Relaxed structures: Mn4GaAl3

In Mn4GaAl3, the spins of the Mn atoms were started parallel, alternating in sign from one plane of Mn to the next, or absent. Indices refer to the conventional cell of the ordered crystal (Pmmm). On the tetragonal axes of the simpler crystal in which Al and Ga aren't told apart, (010) is of the type {110} and (100) is of the type {001}. The atoms, the lattice and the sizes of the moments relaxed in each state.

Mn4GaAl3 (Pmmm), spins ferromagnetic, relaxed in PBEsol (VASP):
{"group": "Pmmm", "cell": {"a": 3.47, "b": 3.833, "c": 7.674}, "sites": [["Al", "1h", 0.5, 0.5, 0.5], ["Al", "2s", 0.5, 0, 0.2512], ["Ga", "1f", 0.5, 0.5, 0], ["Mn", "1a", 0, 0, 0], ["Mn", "1c", 0, 0, 0.5], ["Mn", "2r", 0, 0.5, 0.2488]]}

Mn4GaAl3 (Pmmm), spins alternating (010) planes, relaxed in r2SCAN (VASP):
{"group": "Pmmm", "cell": {"a": 3.766, "b": 3.881, "c": 7.766}, "sites": [["Al", "1h", 0.5, 0.5, 0.5], ["Al", "2s", 0.5, 0, 0.2512], ["Ga", "1f", 0.5, 0.5, 0], ["Mn", "1a", 0, 0, 0], ["Mn", "1c", 0, 0, 0.5], ["Mn", "2r", 0, 0.5, 0.2503]]}

Mn4GaAl3 (Pmmm), spins alternating (010) planes, relaxed in PBEsol (VASP):
{"group": "Pmmm", "cell": {"a": 3.575, "b": 3.804, "c": 7.612}, "sites": [["Al", "1h", 0.5, 0.5, 0.5], ["Al", "2s", 0.5, 0, 0.2511], ["Ga", "1f", 0.5, 0.5, 0], ["Mn", "1a", 0, 0, 0], ["Mn", "1c", 0, 0, 0.5], ["Mn", "2r", 0, 0.5, 0.249]]}

Mn4GaAl3 (Pmmm), spins alternating (100) planes, relaxed in r2SCAN (VASP):
{"group": "Pmmm", "cell": {"a": 3.595, "b": 3.932, "c": 7.879}, "sites": [["Al", "1h", 0.5, 0.5, 0.5], ["Al", "2s", 0.5, 0, 0.2523], ["Ga", "1f", 0.5, 0.5, 0], ["Mn", "1a", 0, 0, 0], ["Mn", "1c", 0, 0, 0.5], ["Mn", "2r", 0, 0.5, 0.2493]]}

Mn4GaAl3 (Pmmm), spins alternating (100) planes, relaxed in PBEsol (VASP):
{"group": "Pmmm", "cell": {"a": 3.327, "b": 3.899, "c": 7.799}, "sites": [["Al", "1h", 0.5, 0.5, 0.5], ["Al", "2s", 0.5, 0, 0.2522], ["Ga", "1f", 0.5, 0.5, 0], ["Mn", "1a", 0, 0, 0], ["Mn", "1c", 0, 0, 0.5], ["Mn", "2r", 0, 0.5, 0.248]]}

Mn4GaAl3 (Pmmm), no spin, relaxed in r2SCAN (VASP):
{"group": "Pmmm", "cell": {"a": 2.937, "b": 4.046, "c": 8.103}, "sites": [["Al", "1h", 0.5, 0.5, 0.5], ["Al", "2s", 0.5, 0, 0.2531], ["Ga", "1f", 0.5, 0.5, 0], ["Mn", "1a", 0, 0, 0], ["Mn", "1c", 0, 0, 0.5], ["Mn", "2r", 0, 0.5, 0.2452]]}

Mn4GaAl3 (Pmmm), no spin, relaxed in PBEsol (VASP):
{"group": "Pmmm", "cell": {"a": 2.904, "b": 4.061, "c": 8.129}, "sites": [["Al", "1h", 0.5, 0.5, 0.5], ["Al", "2s", 0.5, 0, 0.2529], ["Ga", "1f", 0.5, 0.5, 0], ["Mn", "1a", 0, 0, 0], ["Mn", "1c", 0, 0, 0.5], ["Mn", "2r", 0, 0.5, 0.2457]]}
